Tetragonal Nb2Co3 from first principles

Nb2Co3 was modelled from V2Ru3 (I4/mmm) by replacing V by Nb, then replacing Ru by Co.

Structure relaxed by r2SCAN in the program VASP. Also run on that structure: RPA@r2SCAN (VASP). Relaxed separately: PBEsol (Quantum ESPRESSO).

Computing times, on virtual CPUs of a shared AMD EPYC server
Method | k-points | One run
r2SCAN (VASP) | 11×11×11 | not given
PBEsol (Quantum ESPRESSO) | 11×11×11 | 94 s on 8 CPUs
RPA@r2SCAN (VASP) | n/a | not given
One run is the wall time to compute the 5-atom cell from scratch, at fixed geometry with those k-points, plus any analysis of its bands, orbitals and charges, which differs between methods. The RPA's time for a cell covers about twenty starts of its program, on the primitive cell and several k-meshes, which count as one run.

A machine-learned potential finds that this structure, once disturbed, distorts and gains at least 10 meV per atom. The properties listed below are for a state with no moment on Co. The RPA's numerical error is about 5 meV per atom in a crystal with a clear gap and 15 in one without, or at times three times that, so it doesn't resolve smaller differences. Its formation energies count from magnetic elements whose own energies can be 0.1 to 0.2 eV per atom off. The density of states is a broadened average over interpolated bands, and can be 20% or more from the value at the Fermi level itself. A review of the runs doubts the formation energy, volume per atom and density of states from r2SCAN (VASP) and RPA@r2SCAN (VASP), as a missing or small moment may come from starting with too little spin, or none.

The crystal is tetragonal (I4/mmm). Its primitive cell in POSCAR format:
Nb2Co3
1.0
0 -3.135 0
-3.135 0 0
1.5675 -1.5675 -6.7495
Nb Co
2 3
Direct
0.3883 0.6117 0.2234
0.6117 0.3883 0.7766
0 0 0
0.198 0.802 0.6039
0.802 0.198 0.3961

Property | Method and value
Formation energy (eV/atom) | r2SCAN gives 0.070, PBEsol gives −0.056, RPA@r2SCAN gives 0.000
Volume per atom (Å³) | r2SCAN gives 13.27, PBEsol gives 13.02
Density of states at E_F (states/eV per atom) | r2SCAN gives 0.85, PBEsol gives 0.89

It has no band gap in r2SCAN, and the states at the Fermi level are mainly Co d.

At 0 K, the machine-learned potential PET-OMat-S finds it unstable, with imaginary vibration in a supercell of 80 atoms (down to 60i cm⁻¹). In r2SCAN it is unstable against its elements.